Relaxed structures from a DFT study of interstitial N in Al2O3 (R-3c)

They can include metastable forms and reference structures, such as a clean host or a free molecule. Learned potentials proposed many of the starting structures, and made any amorphous part.

A periodic cell (Al32NO48, charge -3), relaxed in r2SCAN:
81
Lattice="-4.7595 -8.2436 0 -9.5189 0 0 -4.7595 -2.7479 -8.6638" pbc="T T T"
Al -9.502 -8.23 -8.52
Al -14.276 -8.23 -8.383
Al -11.894 -4.133 -8.393
Al -6.993 -4.12 -8.146
O -11.203 -10.597 -7.762
O -6.288 -5.807 -7.817
O -8.597 -9.627 -7.552
O -11.165 -8.238 -7.599
O -8.81 -6.765 -7.567
O -10.949 -5.471 -7.557
O -13.411 -9.59 -7.541
O -15.911 -8.432 -7.525
O -13.544 -6.753 -7.53
O -13.516 -4.235 -7.547
O -8.76 -4.214 -7.53
O -11.172 -2.665 -7.54
Al -4.851 -2.733 -6.806
Al -7.141 -6.939 -6.742
Al -11.911 -6.826 -6.725
Al -9.518 -2.736 -6.702
O -6.133 -4.035 -6.457
Al -11.912 -9.557 -6.343
Al -16.684 -9.667 -6.22
Al -9.518 -5.518 -6.237
Al -14.342 -5.378 -6.006
O -10.282 -9.796 -5.424
O -15.02 -9.747 -5.38
O -7.898 -8.184 -5.393
O -12.63 -8.129 -5.403
O -15.242 -6.949 -5.413
O -10.424 -6.909 -5.403
O -7.889 -5.669 -5.397
O -12.537 -5.608 -5.389
O -10.226 -4.017 -5.385
O -12.832 -2.78 -5.372
O -8.073 -2.686 -5.406
Al -7.017 -4.107 -4.837
Al -14.285 -8.255 -4.553
Al -9.543 -8.31 -4.56
N -5.268 -4.519 -4.454
Al -11.855 -4.102 -4.47
Al -11.873 -6.86 -4.085
Al -9.46 -2.741 -4.055
Al -7.18 -6.901 -4.049
Al -4.736 -2.834 -3.953
O -13.539 -6.952 -3.263
O -8.849 -7.017 -3.255
O -8.576 -4.12 -3.254
O -10.995 -8.255 -3.235
O -6.206 -8.279 -3.225
O -11.103 -5.414 -3.24
O -11.059 -2.806 -3.189
O -4.036 -1.277 -3.225
O -8.778 -1.227 -3.216
O -6.439 -2.777 -3.147
O -3.564 -4.013 -3.032
O -6.646 -5.663 -2.901
Al -4.86 -5.334 -2.808
Al -9.487 -5.495 -2.399
Al -7.153 -1.351 -2.354
Al -2.363 -1.373 -2.303
Al -7.151 -4.118 -1.964
Al -14.275 -8.186 -1.897
Al -9.519 -8.237 -1.917
Al -11.848 -4.106 -1.771
O -12.613 -8.344 -1.059
O -7.878 -8.292 -1.137
O -10.249 -6.778 -1.057
O -5.412 -6.738 -1.058
O -10.183 -4.26 -1.099
O -5.459 -4.184 -1.129
O -12.718 -5.476 -0.961
O -8.116 -5.45 -1.009
O -7.871 -2.632 -1.035
O -3.092 -2.568 -1.038
O -10.402 -1.337 -0.989
O -5.67 -1.343 -1.032
Al -7.115 -6.81 -0.379
Al -11.881 -6.872 -0.195
Al -9.509 -2.783 -0.159
Al -4.718 -2.725 -0.23

A periodic cell (Al32NO48, charge -1), relaxed in r2SCAN:
81
Lattice="-4.7595 -8.2436 0 -9.5189 0 0 -4.7595 -2.7479 -8.6638" pbc="T T T"
Al -9.511 -8.261 -8.4
Al -14.265 -8.244 -8.419
Al -11.842 -4.125 -8.359
Al -7.125 -4.147 -8.394
O -11.164 -2.495 -7.77
O -13.336 -9.618 -7.58
O -8.608 -9.625 -7.564
O -11.158 -8.391 -7.568
O -15.911 -8.333 -7.583
O -13.529 -6.771 -7.56
O -8.752 -6.789 -7.555
O -10.95 -5.616 -7.632
O -6.183 -5.505 -7.557
O -8.772 -4.26 -7.553
O -6.4 -2.66 -7.564
O -13.51 -4.237 -7.543
Al -9.525 -2.723 -6.797
Al -11.878 -6.907 -6.719
Al -7.094 -6.895 -6.718
Al -4.754 -2.754 -6.707
Al -16.641 -9.655 -6.27
Al -11.892 -9.639 -6.233
Al -9.462 -5.584 -6.21
Al -14.252 -5.516 -6.224
O -10.853 -3.747 -6.12
O -14.988 -9.741 -5.411
O -10.267 -9.749 -5.387
O -12.621 -8.162 -5.399
O -7.842 -8.171 -5.398
O -10.434 -6.972 -5.414
O -15.158 -6.907 -5.397
O -7.78 -5.672 -5.405
O -12.611 -5.648 -5.38
O -5.486 -4.038 -5.394
O -8.042 -2.762 -5.413
O -12.888 -2.708 -5.361
N -10.056 -4.334 -4.998
Al -14.258 -8.282 -4.56
Al -9.497 -8.287 -4.557
Al -11.893 -4.126 -4.572
Al -7.144 -4.147 -4.558
Al -11.877 -6.889 -4.061
Al -7.109 -6.897 -4.079
Al -4.763 -2.763 -4.066
Al -9.497 -2.796 -4.04
O -10.964 -8.274 -3.222
O -6.209 -8.27 -3.224
O -13.545 -7.01 -3.235
O -8.771 -6.997 -3.244
O -6.385 -5.413 -3.232
O -8.529 -4.137 -3.159
O -3.832 -4.137 -3.236
O -11.181 -2.855 -3.204
O -6.396 -2.873 -3.22
O -8.782 -1.295 -3.231
O -4.029 -1.277 -3.213
O -11.223 -5.477 -3.093
Al -9.511 -5.515 -2.398
Al -4.744 -5.517 -2.398
Al -7.134 -1.391 -2.37
Al -2.379 -1.39 -2.377
Al -14.275 -8.264 -1.915
Al -9.512 -8.255 -1.908
Al -11.881 -4.138 -1.911
Al -7.116 -4.139 -1.89
O -12.632 -8.365 -1.101
O -7.86 -8.373 -1.06
O -10.208 -6.751 -1.087
O -5.48 -6.782 -1.071
O -12.836 -5.491 -1.056
O -8.034 -5.513 -1.055
O -5.464 -4.26 -1.076
O -10.226 -4.227 -1.059
O -3.098 -2.658 -1.051
O -7.845 -2.641 -1.05
O -10.427 -1.386 -1.052
O -5.659 -1.392 -1.056
Al -11.901 -6.854 -0.298
Al -7.122 -6.887 -0.224
Al -4.747 -2.778 -0.213
Al -9.488 -2.75 -0.213

A periodic cell (Al32NO48, charge +1), relaxed in r2SCAN:
81
Lattice="-4.7595 -8.2436 0 -9.5189 0 0 -4.7595 -2.7479 -8.6638" pbc="T T T"
Al -14.276 -8.249 -8.409
Al -9.51 -8.234 -8.401
Al -11.912 -4.124 -8.383
Al -7.138 -4.124 -8.405
O -13.357 -9.609 -7.579
O -8.598 -9.613 -7.562
O -15.927 -8.381 -7.579
O -11.153 -8.363 -7.572
O -13.512 -6.78 -7.582
O -8.796 -6.754 -7.576
O -6.221 -5.571 -7.649
O -10.969 -5.499 -7.572
O -6.411 -2.611 -7.6
O -13.578 -4.245 -7.508
O -8.782 -4.223 -7.545
O -11.19 -2.646 -7.545
Al -7.145 -6.895 -6.777
Al -4.768 -2.697 -6.766
Al -11.861 -6.89 -6.726
Al -9.536 -2.737 -6.727
Al -14.219 -5.624 -6.269
Al -16.679 -9.641 -6.233
Al -11.91 -9.615 -6.249
Al -9.539 -5.503 -6.246
O -5.991 -4.066 -5.755
O -15.219 -6.939 -5.465
O -10.264 -9.801 -5.376
O -15.051 -9.724 -5.387
O -7.893 -8.164 -5.417
O -12.623 -8.142 -5.402
O -10.422 -6.905 -5.411
O -12.551 -5.643 -5.419
O -7.92 -5.633 -5.38
O -10.253 -4.009 -5.386
O -12.898 -2.814 -5.371
O -8.145 -2.684 -5.394
N -5.185 -4.486 -4.703
Al -9.528 -8.27 -4.56
Al -14.269 -8.244 -4.564
Al -7.391 -4.065 -4.554
Al -11.884 -4.146 -4.523
Al -7.149 -6.919 -4.164
Al -11.871 -6.873 -4.084
Al -9.578 -2.689 -4.067
Al -4.728 -2.738 -3.908
O -6.223 -5.3 -3.485
O -10.957 -8.238 -3.232
O -6.214 -8.211 -3.24
O -13.526 -6.961 -3.244
O -8.751 -6.97 -3.238
O -11.136 -5.393 -3.232
O -8.607 -4.098 -3.212
O -11.158 -2.831 -3.211
O -6.457 -2.834 -3.209
O -8.797 -1.236 -3.226
O -4.016 -1.24 -3.208
O -3.718 -4.088 -3.083
Al -9.502 -5.509 -2.393
Al -7.148 -1.325 -2.374
Al -2.362 -1.347 -2.369
Al -4.654 -5.49 -2.337
Al -14.274 -8.227 -1.918
Al -9.501 -8.233 -1.9
Al -11.85 -4.1 -1.86
Al -7.145 -4.019 -1.849
O -12.63 -8.338 -1.054
O -7.857 -8.343 -1.067
O -10.223 -6.757 -1.065
O -5.481 -6.724 -1.107
O -7.997 -5.482 -1.129
O -10.206 -4.247 -1.071
O -5.483 -4.221 -1.089
O -10.429 -1.35 -1.066
O -5.68 -1.362 -1.062
O -12.789 -5.493 -1.03
O -7.888 -2.591 -1.032
O -3.097 -2.61 -1.045
Al -11.876 -6.871 -0.216
Al -7.128 -6.86 -0.244
Al -9.54 -2.741 -0.225
Al -4.75 -2.728 -0.218

A periodic cell (Al32NO48, charge +1, atomic moments summing to 1.6 μB), relaxed in r2SCAN:
81
Lattice="-4.7595 -8.2436 0 -9.5189 0 0 -4.7595 -2.7479 -8.6638" pbc="T T T"
Al -7.168 -4.13 -8.462
Al -14.253 -8.214 -8.438
Al -9.527 -8.237 -8.425
Al -11.907 -4.112 -8.409
O -13.364 -9.599 -7.593
O -8.577 -9.611 -7.575
O -15.913 -8.266 -7.64
O -11.179 -8.344 -7.591
O -8.793 -6.754 -7.59
O -13.549 -6.728 -7.572
O -10.981 -5.478 -7.567
O -6.219 -5.464 -7.596
O -13.564 -4.188 -7.556
O -8.789 -4.241 -7.594
O -11.125 -2.6 -7.613
O -6.491 -2.624 -7.635
Al -4.912 -2.702 -6.873
Al -7.139 -6.797 -6.75
Al -11.901 -6.857 -6.739
Al -9.474 -2.765 -6.747
Al -16.469 -9.41 -6.39
Al -11.958 -9.581 -6.262
Al -9.508 -5.528 -6.273
Al -14.281 -5.469 -6.234
O -14.897 -9.674 -5.457
O -10.347 -9.703 -5.428
O -12.637 -8.103 -5.412
O -7.852 -8.149 -5.437
O -15.203 -6.863 -5.419
O -10.443 -6.878 -5.412
O -12.611 -5.592 -5.395
O -7.879 -5.64 -5.419
O -10.141 -4.066 -5.375
O -5.593 -4.042 -5.405
O -3.81 -2.758 -5.418
N -12.077 -2.739 -5.407
O -8.055 -2.749 -5.416
Al -9.521 -8.27 -4.597
Al -14.266 -8.211 -4.559
Al -7.2 -4.16 -4.57
Al -11.712 -4.327 -4.441
Al -11.897 -6.943 -4.082
Al -7.141 -6.883 -4.092
Al -9.473 -2.73 -4.086
Al -4.914 -2.794 -3.963
O -6.221 -8.262 -3.265
O -8.789 -7.01 -3.259
O -3.817 -4.129 -3.257
O -4.045 -1.308 -3.279
O -10.977 -8.276 -3.237
O -13.551 -6.984 -3.242
O -11.155 -5.471 -3.191
O -6.421 -5.395 -3.241
O -8.605 -4.141 -3.24
O -11.121 -2.895 -3.214
O -6.49 -2.87 -3.197
O -8.789 -1.253 -3.238
Al -9.495 -5.525 -2.394
Al -4.767 -5.503 -2.407
Al -7.167 -1.367 -2.37
Al -2.388 -1.385 -2.422
Al -9.529 -8.253 -1.935
Al -14.296 -8.249 -1.926
Al -11.9 -4.123 -1.869
Al -7.157 -4.121 -1.905
O -12.641 -8.354 -1.077
O -7.882 -8.364 -1.114
O -10.241 -6.762 -1.087
O -5.492 -6.766 -1.079
O -12.832 -5.496 -1.084
O -8.065 -5.496 -1.084
O -10.239 -4.232 -1.08
O -5.492 -4.228 -1.089
O -7.882 -2.63 -1.054
O -3.123 -2.64 -1.091
O -10.452 -1.372 -1.085
O -5.692 -1.376 -1.083
Al -11.9 -6.869 -0.298
Al -7.157 -6.871 -0.264
Al -9.53 -2.738 -0.233
Al -4.777 -2.743 -0.241

A periodic cell (Al32NO48, charge +3), relaxed in r2SCAN:
81
Lattice="-4.7595 -8.2436 0 -9.5189 0 0 -4.7595 -2.7479 -8.6638" pbc="T T T"
Al -14.256 -8.26 -8.418
Al -9.526 -8.227 -8.416
Al -11.898 -4.139 -8.351
Al -7.149 -4.127 -8.422
O -13.368 -9.638 -7.569
O -8.564 -9.605 -7.559
O -11.172 -8.365 -7.592
O -15.916 -8.334 -7.619
O -13.53 -6.784 -7.58
O -8.774 -6.766 -7.588
O -10.959 -5.511 -7.586
O -6.2 -5.479 -7.553
O -8.787 -4.245 -7.596
O -6.42 -2.654 -7.556
O -13.559 -4.236 -7.545
O -11.198 -2.645 -7.518
Al -4.775 -2.711 -6.856
Al -11.871 -6.891 -6.753
Al -7.118 -6.846 -6.749
Al -9.502 -2.774 -6.731
Al -11.938 -9.615 -6.282
Al -16.562 -9.519 -6.342
Al -14.21 -5.611 -6.298
Al -9.488 -5.499 -6.305
O -10.231 -9.657 -5.478
O -15.029 -9.761 -5.391
O -12.632 -8.172 -5.396
O -7.808 -8.135 -5.444
O -15.179 -6.885 -5.406
O -10.435 -6.849 -5.427
O -12.587 -5.68 -5.437
O -7.852 -5.621 -5.419
O -10.197 -4.037 -5.426
O -8.038 -2.762 -5.391
O -5.412 -4.092 -5.335
O -12.935 -3.046 -5.323
Al -9.402 -8.065 -4.67
Al -14.288 -8.269 -4.553
Al -11.72 -4.313 -4.566
Al -7.258 -4.165 -4.49
N -4.46 -3.443 -4.43
Al -11.925 -6.967 -4.097
Al -7.097 -6.871 -4.078
Al -9.54 -2.752 -4.068
Al -5.377 -1.935 -3.792
O -3.912 -4.3 -3.531
O -10.963 -8.436 -3.294
O -8.796 -6.964 -3.273
O -11.22 -2.948 -3.252
O -6.228 -8.251 -3.234
O -13.555 -7.014 -3.228
O -11.196 -5.464 -3.22
O -6.436 -5.377 -3.235
O -8.665 -4.149 -3.225
O -6.632 -2.866 -3.16
O -8.853 -1.279 -3.209
O -3.963 -1.154 -3.232
Al -4.829 -5.575 -2.366
Al -9.521 -5.529 -2.393
Al -2.363 -1.403 -2.402
Al -7.315 -1.375 -2.247
Al -14.334 -8.253 -1.91
Al -9.478 -8.233 -1.878
Al -7.187 -4.141 -1.854
Al -11.812 -4.131 -1.834
O -7.854 -8.369 -1.056
O -10.265 -6.787 -1.094
O -5.495 -6.774 -1.054
O -12.841 -5.479 -1.132
O -8.074 -5.532 -1.074
O -10.218 -4.255 -1.054
O -5.488 -4.239 -1.116
O -3.131 -2.672 -1.125
O -10.461 -1.403 -1.073
O -5.697 -1.383 -1.099
O -12.67 -8.355 -1.044
O -7.897 -2.647 -1.008
Al -11.908 -6.864 -0.277
Al -4.768 -2.755 -0.258
Al -7.148 -6.883 -0.232
Al -9.534 -2.753 -0.217

A periodic cell (Al32NO48, charge -2, atomic moments summing to 0.8 μB), relaxed in r2SCAN:
81
Lattice="-4.7595 -8.2436 0 -9.5189 0 0 -4.7595 -2.7479 -8.6638" pbc="T T T"
Al -14.268 -8.264 -8.421
Al -9.51 -8.267 -8.402
Al -7.131 -4.151 -8.393
Al -11.765 -4.085 -8.146
O -15.832 -10.588 -7.861
O -10.936 -5.723 -7.669
O -13.346 -9.649 -7.553
O -8.608 -9.63 -7.566
O -11.156 -8.416 -7.559
O -15.914 -8.275 -7.593
O -13.534 -6.78 -7.56
O -8.748 -6.8 -7.555
O -6.186 -5.498 -7.556
O -8.782 -4.274 -7.553
O -6.401 -2.673 -7.558
O -13.537 -4.233 -7.543
Al -11.886 -6.935 -6.715
Al -7.104 -6.879 -6.719
Al -9.604 -2.815 -6.716
Al -4.761 -2.751 -6.688
O -11.175 -3.81 -6.395
Al -16.641 -9.648 -6.315
Al -11.91 -9.656 -6.234
Al -9.491 -5.564 -6.197
Al -14.259 -5.52 -6.227
O -15.007 -9.779 -5.407
O -10.277 -9.744 -5.383
O -12.631 -8.179 -5.393
O -7.845 -8.17 -5.402
O -10.443 -6.972 -5.403
O -15.157 -6.917 -5.394
O -12.633 -5.685 -5.376
O -7.765 -5.672 -5.408
O -5.484 -4.042 -5.383
O -8.009 -2.753 -5.378
O -12.91 -2.665 -5.338
N -9.937 -4.332 -4.942
Al -11.813 -4.122 -4.715
Al -14.265 -8.297 -4.557
Al -9.5 -8.289 -4.553
Al -7.136 -4.145 -4.537
Al -11.886 -6.893 -4.057
Al -7.106 -6.898 -4.09
Al -4.746 -2.766 -4.052
Al -9.482 -2.793 -4.02
O -8.76 -6.99 -3.256
O -10.966 -8.274 -3.206
O -6.21 -8.272 -3.228
O -13.553 -7.012 -3.234
O -6.379 -5.419 -3.233
O -3.827 -4.138 -3.24
O -6.369 -2.864 -3.191
O -11.171 -2.844 -3.203
O -8.781 -1.288 -3.219
O -4.03 -1.263 -3.199
O -11.221 -5.472 -3.121
O -8.489 -4.119 -3.119
Al -9.507 -5.496 -2.425
Al -4.74 -5.51 -2.406
Al -2.376 -1.389 -2.375
Al -7.131 -1.392 -2.3
Al -11.881 -4.129 -1.961
Al -14.271 -8.259 -1.909
Al -9.514 -8.248 -1.899
Al -7.109 -4.128 -1.863
O -7.856 -8.372 -1.059
O -12.636 -8.338 -1.107
O -5.485 -6.786 -1.064
O -10.192 -6.713 -1.139
O -12.834 -5.484 -1.075
O -5.452 -4.277 -1.084
O -10.222 -4.214 -1.077
O -3.1 -2.659 -1.054
O -10.43 -1.381 -1.053
O -8.017 -5.514 -1.034
O -7.841 -2.638 -1.038
O -5.653 -1.382 -1.019
Al -11.889 -6.829 -0.353
Al -7.13 -6.895 -0.203
Al -4.748 -2.794 -0.211
Al -9.472 -2.744 -0.214

A periodic cell (Al32NO48, atomic moments summing to 0.8 μB), relaxed in r2SCAN:
81
Lattice="-4.7595 -8.2436 0 -9.5189 0 0 -4.7595 -2.7479 -8.6638" pbc="T T T"
Al -9.507 -8.271 -8.41
Al -14.256 -8.249 -8.424
Al -11.87 -4.143 -8.393
Al -7.131 -4.143 -8.4
O -11.158 -2.579 -7.674
O -13.34 -9.622 -7.578
O -8.594 -9.631 -7.568
O -15.901 -8.369 -7.581
O -11.156 -8.384 -7.571
O -13.533 -6.771 -7.569
O -8.728 -6.803 -7.584
O -10.941 -5.585 -7.622
O -6.19 -5.512 -7.572
O -6.406 -2.659 -7.566
O -8.792 -4.256 -7.549
O -13.52 -4.241 -7.544
Al -9.521 -2.718 -6.786
Al -11.884 -6.895 -6.733
Al -7.067 -6.913 -6.726
Al -4.765 -2.755 -6.717
Al -9.404 -5.652 -6.276
Al -16.656 -9.647 -6.246
Al -11.897 -9.633 -6.241
Al -14.268 -5.516 -6.235
O -10.882 -3.867 -5.879
O -14.988 -9.777 -5.403
O -10.278 -9.732 -5.39
O -12.62 -8.158 -5.403
O -7.848 -8.166 -5.401
O -15.154 -6.922 -5.41
O -10.435 -6.931 -5.424
O -7.755 -5.679 -5.418
O -12.649 -5.646 -5.371
O -5.489 -4.031 -5.396
O -8.05 -2.769 -5.399
O -12.914 -2.699 -5.371
N -9.86 -4.323 -5.05
Al -14.259 -8.282 -4.564
Al -9.505 -8.267 -4.56
Al -7.127 -4.157 -4.55
Al -12.061 -4.102 -4.508
Al -11.893 -6.891 -4.082
Al -7.106 -6.898 -4.082
Al -4.803 -2.725 -4.069
Al -9.473 -2.767 -3.983
O -8.773 -6.984 -3.253
O -10.966 -8.251 -3.23
O -6.202 -8.272 -3.235
O -13.538 -7.005 -3.229
O -11.186 -5.39 -3.232
O -6.382 -5.414 -3.233
O -3.871 -4.112 -3.211
O -11.187 -2.871 -3.239
O -6.405 -2.864 -3.218
O -8.771 -1.275 -3.22
O -4.03 -1.264 -3.223
O -8.514 -4.128 -3.14
Al -9.501 -5.506 -2.401
Al -4.752 -5.525 -2.392
Al -7.122 -1.379 -2.374
Al -2.378 -1.382 -2.387
Al -14.266 -8.26 -1.908
Al -9.507 -8.246 -1.915
Al -11.883 -4.13 -1.889
Al -7.113 -4.139 -1.882
O -12.621 -8.37 -1.077
O -7.86 -8.37 -1.064
O -10.23 -6.752 -1.098
O -5.475 -6.783 -1.068
O -12.808 -5.51 -1.078
O -8.04 -5.518 -1.054
O -5.463 -4.264 -1.07
O -10.229 -4.235 -1.073
O -3.099 -2.649 -1.059
O -10.429 -1.392 -1.068
O -5.66 -1.382 -1.069
O -7.846 -2.64 -1.049
Al -11.887 -6.876 -0.256
Al -7.12 -6.889 -0.227
Al -9.495 -2.752 -0.217
Al -4.756 -2.769 -0.241

A periodic cell (Al32NO48, charge +2, atomic moments summing to 0.8 μB), relaxed in r2SCAN:
81
Lattice="-4.7595 -8.2436 0 -9.5189 0 0 -4.7595 -2.7479 -8.6638" pbc="T T T"
Al -14.274 -8.254 -8.429
Al -9.511 -8.227 -8.391
Al -11.905 -4.105 -8.387
Al -7.138 -4.106 -8.388
O -13.344 -9.607 -7.588
O -8.584 -9.596 -7.586
O -15.929 -8.369 -7.604
O -11.148 -8.368 -7.574
O -13.487 -6.792 -7.628
O -8.796 -6.741 -7.586
O -10.964 -5.49 -7.59
O -8.784 -4.218 -7.552
O -11.182 -2.633 -7.559
O -6.193 -5.498 -7.543
O -13.574 -4.244 -7.512
O -6.39 -2.653 -7.521
Al -7.158 -6.891 -6.798
Al -4.712 -2.688 -6.78
Al -11.839 -6.881 -6.742
Al -9.531 -2.729 -6.74
Al -11.905 -9.603 -6.257
Al -14.197 -5.7 -6.347
Al -9.527 -5.481 -6.255
Al -16.663 -9.626 -6.249
O -15.237 -7.042 -5.527
O -10.265 -9.768 -5.384
O -15.039 -9.732 -5.398
O -7.927 -8.161 -5.444
O -12.621 -8.124 -5.412
O -10.431 -6.869 -5.419
O -12.578 -5.613 -5.449
O -7.875 -5.608 -5.4
O -10.244 -4.001 -5.387
O -12.886 -2.77 -5.393
O -8.119 -2.682 -5.408
O -5.686 -4.007 -5.228
Al -14.259 -8.27 -4.565
Al -9.559 -8.235 -4.569
Al -11.902 -4.118 -4.564
N -5.26 -5.115 -4.506
Al -7.415 -4.042 -4.543
Al -7.197 -6.999 -4.187
Al -11.893 -6.853 -4.092
Al -9.594 -2.692 -4.068
Al -4.76 -2.637 -3.981
O -6.241 -5.411 -3.513
O -8.773 -6.957 -3.256
O -10.971 -8.225 -3.246
O -6.218 -8.226 -3.246
O -13.541 -6.958 -3.244
O -11.178 -5.362 -3.239
O -8.615 -4.093 -3.198
O -3.822 -4.038 -3.174
O -6.45 -2.866 -3.195
O -11.189 -2.829 -3.222
O -8.798 -1.244 -3.232
O -4.016 -1.204 -3.213
Al -9.523 -5.499 -2.405
Al -7.146 -1.316 -2.383
Al -2.371 -1.341 -2.364
Al -4.631 -5.489 -2.296
Al -14.278 -8.225 -1.916
Al -9.503 -8.225 -1.9
Al -11.855 -4.078 -1.891
Al -7.168 -3.994 -1.798
O -12.631 -8.325 -1.065
O -7.855 -8.334 -1.057
O -10.226 -6.74 -1.084
O -5.476 -6.728 -1.091
O -8 -5.482 -1.142
O -10.22 -4.218 -1.069
O -5.491 -4.228 -1.098
O -5.682 -1.354 -1.074
O -10.439 -1.342 -1.058
O -12.785 -5.461 -1.05
O -7.895 -2.56 -1.035
O -3.09 -2.612 -1.046
Al -11.876 -6.859 -0.237
Al -7.126 -6.854 -0.243
Al -9.54 -2.715 -0.246
Al -4.75 -2.718 -0.234

A periodic cell (Al32NO48, charge +3), relaxed in r2SCAN:
81
Lattice="-4.7595 -8.2436 0 -9.5189 0 0 -4.7595 -2.7479 -8.6638" pbc="T T T"
Al -9.507 -8.262 -8.415
Al -14.253 -8.205 -8.417
Al -7.17 -4.101 -8.418
Al -11.897 -4.108 -8.007
O -13.353 -9.598 -7.585
O -8.595 -9.642 -7.573
O -15.908 -8.328 -7.562
O -11.164 -8.346 -7.585
O -8.786 -6.765 -7.563
O -13.513 -6.722 -7.574
O -6.235 -5.471 -7.561
O -8.821 -4.2 -7.572
O -6.415 -2.624 -7.583
O -10.946 -5.504 -7.522
O -13.582 -4.234 -7.521
O -11.163 -2.586 -7.522
Al -11.868 -6.88 -6.707
Al -7.136 -6.856 -6.733
Al -9.51 -2.698 -6.708
Al -4.791 -2.747 -6.708
Al -11.897 -9.604 -6.407
Al -16.664 -9.589 -6.213
Al -14.285 -5.495 -6.21
Al -9.5 -5.483 -6.211
O -15.013 -9.726 -5.414
O -7.869 -8.116 -5.409
O -15.199 -6.86 -5.408
O -10.443 -6.845 -5.412
O -12.617 -5.611 -5.398
O -7.861 -5.594 -5.408
O -10.237 -3.983 -5.398
O -5.475 -3.999 -5.414
O -12.835 -2.733 -5.398
O -10.351 -9.694 -5.318
O -12.592 -8.223 -5.319
O -7.986 -2.653 -5.317
Al -14.337 -8.232 -4.585
Al -9.487 -8.177 -4.584
Al -7.107 -4.16 -4.584
Al -11.897 -4.108 -4.532
Al -7.136 -6.857 -4.074
Al -11.886 -6.774 -4.062
Al -9.594 -2.767 -4.064
Al -4.689 -2.784 -4.064
Al -7.138 -1.362 -3.755
O -10.946 -8.157 -3.301
O -6.356 -2.908 -3.3
O -8.867 -1.261 -3.3
O -6.243 -8.237 -3.245
O -13.527 -7.007 -3.224
O -8.779 -6.938 -3.245
O -6.388 -5.391 -3.245
O -11.145 -5.337 -3.228
O -8.572 -4.073 -3.226
O -3.82 -4.146 -3.227
O -11.207 -2.84 -3.227
O -4.072 -1.246 -3.224
Al -4.737 -5.518 -2.396
Al -9.498 -5.449 -2.396
Al -2.415 -1.361 -2.394
Al -14.324 -8.268 -1.977
Al -9.525 -8.172 -1.978
Al -7.083 -4.131 -1.979
Al -11.896 -4.108 -1.894
N -7.137 -1.363 -1.617
O -7.906 -8.348 -1.083
O -5.462 -6.777 -1.084
O -10.248 -6.742 -1.075
O -12.805 -5.515 -1.062
O -8.043 -5.446 -1.084
O -10.224 -4.193 -1.063
O -5.483 -4.222 -1.076
O -3.144 -2.62 -1.063
O -10.441 -1.365 -1.073
O -12.607 -8.516 -0.998
O -7.724 -2.522 -0.998
O -5.832 -1.291 -0.999
Al -7.137 -6.858 -0.31
Al -11.835 -6.793 -0.17
Al -4.734 -2.819 -0.17
Al -9.602 -2.715 -0.168

A periodic cell (Al32NO48, charge +2, atomic moments summing to 0.8 μB), relaxed in r2SCAN:
81
Lattice="-4.7595 -8.2436 0 -9.5189 0 0 -4.7595 -2.7479 -8.6638" pbc="T T T"
Al -11.847 -4.143 -8.454
Al -14.286 -8.257 -8.448
Al -9.557 -8.199 -8.375
Al -7.167 -4.197 -8.405
O -8.665 -9.712 -7.667
O -13.578 -4.156 -7.69
O -6.295 -2.681 -7.693
O -13.347 -9.634 -7.597
O -15.946 -8.394 -7.612
O -13.556 -6.756 -7.595
O -8.788 -6.773 -7.579
O -10.983 -5.509 -7.588
O -6.212 -5.539 -7.567
O -8.801 -4.264 -7.608
O -11.162 -2.655 -7.599
O -11.189 -8.362 -7.543
Al -11.899 -6.867 -6.767
Al -7.141 -6.913 -6.765
Al -9.51 -2.789 -6.772
Al -4.753 -2.791 -6.604
Al -16.654 -9.675 -6.293
Al -11.876 -9.62 -6.261
Al -14.307 -5.547 -6.255
Al -9.508 -5.517 -6.267
O -15.022 -9.802 -5.487
O -12.594 -8.115 -5.457
O -8.019 -2.811 -5.532
O -10.242 -9.762 -5.409
O -7.852 -8.185 -5.434
O -15.196 -6.944 -5.446
O -10.412 -6.891 -5.429
O -12.648 -5.637 -5.413
O -7.848 -5.63 -5.439
O -10.249 -4.053 -5.425
O -5.474 -4.053 -5.416
O -12.816 -2.776 -5.417
Al -14.221 -8.383 -4.788
Al -9.491 -8.272 -4.579
Al -11.902 -4.15 -4.579
Al -7.135 -4.123 -4.59
Al -11.812 -6.901 -4.163
Al -7.159 -6.82 -4.162
Al -9.523 -2.822 -4.134
Al -4.755 -2.767 -4.034
O -8.679 -1.36 -3.526
O -10.98 -8.255 -3.264
O -6.146 -8.248 -3.307
O -13.752 -7.006 -3.297
O -8.762 -7.01 -3.271
O -11.193 -5.43 -3.26
O -8.598 -4.159 -3.281
O -11.162 -2.882 -3.257
O -6.411 -2.882 -3.261
O -6.415 -5.408 -3.248
O -3.841 -4.156 -3.243
O -3.993 -1.278 -3.25
N -14.47 -7.978 -2.599
Al -7.211 -1.372 -2.463
Al -9.516 -5.527 -2.433
Al -2.368 -1.448 -2.357
Al -4.819 -5.428 -2.334
Al -9.51 -8.279 -1.94
Al -11.909 -4.163 -1.935
Al -7.169 -4.104 -1.944
O -12.576 -8.353 -1.057
O -7.838 -8.374 -1.101
O -10.218 -6.784 -1.106
O -12.849 -5.534 -1.101
O -8.083 -5.477 -1.093
O -10.271 -4.28 -1.098
O -5.517 -4.206 -1.077
O -3.12 -2.679 -1.085
O -7.901 -2.627 -1.115
O -5.682 -1.391 -1.107
O -5.564 -6.634 -0.952
O -10.481 -1.465 -1.033
Al -14.307 -8.236 -0.62
Al -11.838 -6.861 -0.272
Al -9.526 -2.836 -0.258
Al -4.772 -2.748 -0.262
Al -7.224 -6.834 -0.239
